Relaxed structures: Pb4Se3Te

In Pb4Se3Te, one Pb atom in 16 (site 2 of 3) was replaced by In or Sb. All runs used one cell of 32 atoms, in which the atoms and the lattice relaxed.

In substituting for Pb (site 2 of 3) in Pb4Se3Te (Imm2), 1 in 16, relaxed in PBEsol:
{"group": "Fmm2", "cell": {"a": 12.324, "b": 24.724, "c": 12.389}, "sites": [["In", "4a", 0, 0, 0.4968], ["Pb", "4a", 0, 0, 0.9976], ["Pb", "8b", 0.25, 0.25, 0.2474], ["Pb", "8c", 0, 0.1206, 0.7468], ["Pb", "8c", 0, 0.1207, 0.2473], ["Pb", "8c", 0, 0.2482, 0.4992], ["Pb", "8d", 0.2499, 0, 0.7491], ["Pb", "16e", 0.2498, 0.1292, 0.9971], ["Se", "4a", 0, 0, 0.2536], ["Se", "4a", 0, 0, 0.7458], ["Se", "8b", 0.25, 0.25, 0.4991], ["Se", "8c", 0, 0.1224, 0.4992], ["Se", "8c", 0, 0.1252, 0.9992], ["Se", "16e", 0.25, 0.1249, 0.2492], ["Te", "8c", 0, 0.25, 0.7497], ["Te", "8d", 0.2429, 0, 0.4995]]}

In substituting for Pb (site 2 of 3) in Pb4Se3Te (Imm2), 1 in 16, relaxed in r2SCAN (doubtful: this method may have relaxed the cell to another structure than the given one):
{"group": "Fmm2", "cell": {"a": 12.465, "b": 25.025, "c": 12.682}, "sites": [["In", "4a", 0, 0, 0.4825], ["Pb", "4a", 0, 0, 0.9928], ["Pb", "8b", 0.25, 0.25, 0.2394], ["Pb", "8c", 0, 0.1202, 0.7372], ["Pb", "8c", 0, 0.1211, 0.2382], ["Pb", "8c", 0, 0.2483, 0.5015], ["Pb", "8d", 0.2487, 0, 0.7515], ["Pb", "16e", 0.2499, 0.1293, 0.9879], ["Se", "4a", 0, 0, 0.2587], ["Se", "4a", 0, 0, 0.759], ["Se", "8b", 0.25, 0.25, 0.0047], ["Se", "8c", 0, 0.1227, 0.5046], ["Se", "8c", 0, 0.1252, 0.0054], ["Se", "16e", 0.25, 0.1248, 0.7548], ["Te", "8c", 0, 0.2497, 0.7563], ["Te", "8d", 0.2413, 0, 0.5054]]}

Sb substituting for Pb (site 2 of 3) in Pb4Se3Te (Imm2), 1 in 16, relaxed in PBEsol:
{"group": "Fmm2", "cell": {"a": 12.352, "b": 24.72, "c": 12.384}, "sites": [["Pb", "4a", 0, 0, 0.9911], ["Pb", "8b", 0.25, 0.25, 0.2482], ["Pb", "8c", 0, 0.1213, 0.7462], ["Pb", "8c", 0, 0.1218, 0.2464], ["Pb", "8c", 0, 0.2497, 0.4978], ["Pb", "8d", 0.2486, 0, 0.7504], ["Pb", "16e", 0.2496, 0.1298, 0.9968], ["Sb", "4a", 0, 0, 0.4919], ["Se", "4a", 0, 0, 0.2653], ["Se", "4a", 0, 0, 0.7481], ["Se", "8b", 0.25, 0.25, 0.4992], ["Se", "8c", 0, 0.12, 0.4983], ["Se", "8c", 0, 0.1252, 0.9987], ["Se", "16e", 0.2499, 0.1248, 0.7497], ["Te", "8c", 0, 0.25, 0.7481], ["Te", "8d", 0.2449, 0, 0.5014]]}

Sb substituting for Pb (site 2 of 3) in Pb4Se3Te (Imm2), 1 in 16, relaxed in r2SCAN (doubtful: this method may have relaxed the cell to another structure than the given one):
{"group": "Fmm2", "cell": {"a": 12.522, "b": 25.03, "c": 12.606}, "sites": [["Pb", "4a", 0, 0, 0.9909], ["Pb", "8b", 0.25, 0.25, 0.2424], ["Pb", "8c", 0, 0.1209, 0.7408], ["Pb", "8c", 0, 0.1224, 0.242], ["Pb", "8c", 0, 0.2496, 0.9987], ["Pb", "8d", 0.2467, 0, 0.751], ["Pb", "16e", 0.2498, 0.1297, 0.9906], ["Sb", "4a", 0, 0, 0.4876], ["Se", "4a", 0, 0, 0.2726], ["Se", "4a", 0, 0, 0.7582], ["Se", "8b", 0.25, 0.25, 0.0017], ["Se", "8c", 0, 0.1201, 0.5009], ["Se", "8c", 0, 0.1257, 0.002], ["Se", "16e", 0.2499, 0.1249, 0.7532], ["Te", "8c", 0, 0.2499, 0.7508], ["Te", "8d", 0.245, 0, 0.5035]]}
